Relaxed structures: TiTaCo6

A uniaxial stress strained TiTaCo6 along [100]. Positive strain is tensile. The atoms and the rest of the lattice relaxed, so that the only stress is the imposed one.

TiTaCo6 (P4/mmm), -2% uniaxial strain along [100], relaxed in PBEsol (VASP):
{"group": "Pmmm", "cell": {"a": 3.487, "b": 3.585, "c": 7.149}, "sites": [["Co", "1f", 0.5, 0.5, 0], ["Co", "1h", 0.5, 0.5, 0.5], ["Co", "2r", 0, 0.5, 0.2541], ["Co", "2s", 0.5, 0, 0.2545], ["Ta", "1a", 0, 0, 0], ["Ti", "1c", 0, 0, 0.5]]}

TiTaCo6 (P4/mmm), -1% uniaxial strain along [100], relaxed in PBEsol (VASP):
{"group": "Pmmm", "cell": {"a": 3.523, "b": 3.571, "c": 7.124}, "sites": [["Co", "1f", 0.5, 0.5, 0], ["Co", "1h", 0.5, 0.5, 0.5], ["Co", "2r", 0, 0.5, 0.2542], ["Co", "2s", 0.5, 0, 0.2544], ["Ta", "1a", 0, 0, 0], ["Ti", "1c", 0, 0, 0.5]]}

TiTaCo6 (P4/mmm), +1% uniaxial strain along [100], relaxed in PBEsol (VASP):
{"group": "Pmmm", "cell": {"a": 3.546, "b": 3.594, "c": 7.076}, "sites": [["Co", "1f", 0.5, 0.5, 0], ["Co", "1h", 0.5, 0.5, 0.5], ["Co", "2r", 0, 0.5, 0.2543], ["Co", "2s", 0.5, 0, 0.2545], ["Ta", "1a", 0, 0, 0], ["Ti", "1c", 0, 0, 0.5]]}

TiTaCo6 (P4/mmm), +2% uniaxial strain along [100], relaxed in PBEsol (VASP):
{"group": "Pmmm", "cell": {"a": 3.535, "b": 3.63, "c": 7.052}, "sites": [["Co", "1f", 0.5, 0.5, 0], ["Co", "1h", 0.5, 0.5, 0.5], ["Co", "2r", 0, 0.5, 0.2542], ["Co", "2s", 0.5, 0, 0.2546], ["Ta", "1a", 0, 0, 0], ["Ti", "1c", 0, 0, 0.5]]}

TiTaCo6 (P4/mmm), +2% uniaxial strain along [100], other dimensions held, relaxed in PBEsol (VASP):
{"group": "Pmmm", "cell": {"a": 3.559, "b": 3.63, "c": 7.099}, "sites": [["Co", "1f", 0.5, 0.5, 0], ["Co", "1h", 0.5, 0.5, 0.5], ["Co", "2r", 0, 0.5, 0.254], ["Co", "2s", 0.5, 0, 0.2542], ["Ta", "1a", 0, 0, 0], ["Ti", "1c", 0, 0, 0.5]]}
